Relaxed structures: SiGe3N4O2

One point defect at a time was put into SiGe3N4O2: O vacancy (next to 2 Ge); Ge vacancy (site 1 of 3); Si-on-Ge antisite (site 1 of 3). The perfect cell has 30 atoms. Its lattice was held, and the atoms relaxed.

SiGe3N4O2 (P1), relaxed in PBEsol (GPAW):
30
Lattice="4.6216 -2.8741 -5.0659 -4.652 -2.8774 -5.0918 -0.012 5.7157 -5.0585" pbc="T T T"
N -1.914 0.734 -12.136
N 1.827 0.758 -12.001
O -0.017 -1.514 -11.67
Ge -1.636 -0.883 -11.294
Ge 1.617 -0.921 -11.275
Ge -3.019 1.941 -11.281
Ge 3.001 1.983 -11.275
N 1.976 -0.772 -9.475
N -2.002 -0.664 -9.503
N -2.66 2.09 -9.481
N 2.636 2.201 -9.483
O -0.096 -4.463 -9.201
O -0.094 1.265 -9.188
Si -1.634 0.872 -8.77
Ge 1.587 0.88 -8.739
N 2.736 -2.116 -7.058
N -1.9 0.746 -7.064
N -2.797 -2.095 -6.948
N 1.841 0.77 -6.929
O -0.003 -1.502 -6.598
O -0.001 4.225 -6.585
Ge -1.622 -0.871 -6.222
Ge 1.631 -0.909 -6.203
N 1.99 -0.76 -4.403
N -1.988 -0.652 -4.431
O -0.08 1.277 -4.116
Ge -3.036 -1.974 -3.687
Si 3.016 -1.978 -3.691
Si -1.62 0.884 -3.697
Ge 1.601 0.891 -3.667

A neutral O vacancy (next to 2 Ge) in SiGe3N4O2 (P1), 30-atom cell, relaxed in PBEsol (GPAW):
29
Lattice="4.6216 -2.8741 -5.0659 -4.652 -2.8774 -5.0918 -0.012 5.7157 -5.0585" pbc="T T T"
N -2.209 0.715 -12.137
N 2.134 0.73 -12.002
O -0.015 -1.26 -11.772
Ge -1.69 -0.856 -11.31
Ge 1.668 -0.905 -11.283
Ge -3.318 1.949 -11.251
Ge 3.303 1.991 -11.246
N 1.962 -0.79 -9.472
N -1.998 -0.674 -9.508
N -2.706 2.09 -9.488
N 2.686 2.203 -9.489
O -0.099 1.291 -9.174
O -0.102 -4.438 -8.95
Si -1.651 0.876 -8.789
Ge 1.601 0.886 -8.766
N 2.794 -2.148 -7.068
N -1.926 0.702 -7.081
N -2.852 -2.12 -6.961
N 1.869 0.727 -6.953
O -0.002 -1.533 -6.617
Ge 1.647 -0.959 -6.23
Ge -1.636 -0.921 -6.243
N -1.986 -0.667 -4.45
N 1.99 -0.77 -4.429
O -0.08 1.269 -4.167
Si -1.614 0.869 -3.713
Ge 1.599 0.88 -3.686
Ge -2.997 -1.975 -3.633
Si 2.969 -1.978 -3.641

A neutral Ge vacancy (site 1 of 3) in SiGe3N4O2 (P1), 30-atom cell, spin-polarized, relaxed in PBEsol (GPAW):
29
Lattice="4.6216 -2.8741 -5.0659 -4.652 -2.8774 -5.0918 -0.012 5.7157 -5.0585" pbc="T T T"
N -1.922 0.733 -12.155
N 1.671 0.84 -11.959
O -0.022 -1.558 -11.61
Ge -1.631 -0.876 -11.317
Ge 1.612 -0.892 -11.333
Ge 2.99 1.976 -11.326
Ge -3.024 1.945 -11.248
N 1.967 -0.797 -9.494
N -2.011 -0.671 -9.508
N 2.639 2.192 -9.506
O -0.173 -4.348 -9.365
N -2.742 1.98 -9.435
O -0.088 1.256 -9.204
Si -1.61 0.854 -8.761
Ge 1.602 0.868 -8.76
N -1.903 0.736 -7.065
N 2.758 -2.081 -7.05
N -2.767 -2.099 -6.922
N 1.835 0.78 -6.944
O 0.003 4.234 -6.617
O -0.005 -1.489 -6.545
Ge -1.634 -0.866 -6.165
Ge 1.639 -0.896 -6.216
N 2.009 -0.751 -4.404
N -1.814 -0.701 -4.347
O -0.058 1.253 -4.106
Si 3.046 -1.991 -3.706
Si -1.617 0.9 -3.685
Ge 1.622 0.89 -3.63

A neutral Si-on-Ge antisite (site 1 of 3) in SiGe3N4O2 (P1), 30-atom cell, relaxed in PBEsol (GPAW):
30
Lattice="4.6216 -2.8741 -5.0659 -4.652 -2.8774 -5.0918 -0.012 5.7157 -5.0585" pbc="T T T"
N 1.874 0.747 -12.114
N -1.921 0.75 -12.136
O -0.027 -1.499 -11.639
Ge -1.652 -0.864 -11.289
Ge 1.616 -0.892 -11.302
Ge -3.016 1.962 -11.261
Ge 2.987 1.982 -11.305
N 1.998 -0.758 -9.503
N -2.062 -0.62 -9.511
N -2.623 2.177 -9.461
N 2.614 2.216 -9.511
O -0.094 1.24 -9.196
O -0.006 -4.592 -9.1
Si -1.644 0.9 -8.764
Ge 1.593 0.882 -8.746
N 2.728 -2.105 -7.07
N -1.911 0.747 -7.059
N -2.804 -2.087 -6.955
N 1.841 0.778 -6.937
O -0.013 -1.489 -6.52
O 0.004 4.233 -6.55
Ge -1.65 -0.865 -6.194
Ge 1.639 -0.897 -6.197
N -2.095 -0.691 -4.405
N 2.096 -0.728 -4.422
O -0.095 1.151 -4.151
Si -3.035 -1.99 -3.698
Si 3.05 -1.986 -3.688
Si -1.653 0.853 -3.714
Ge 1.604 0.891 -3.671
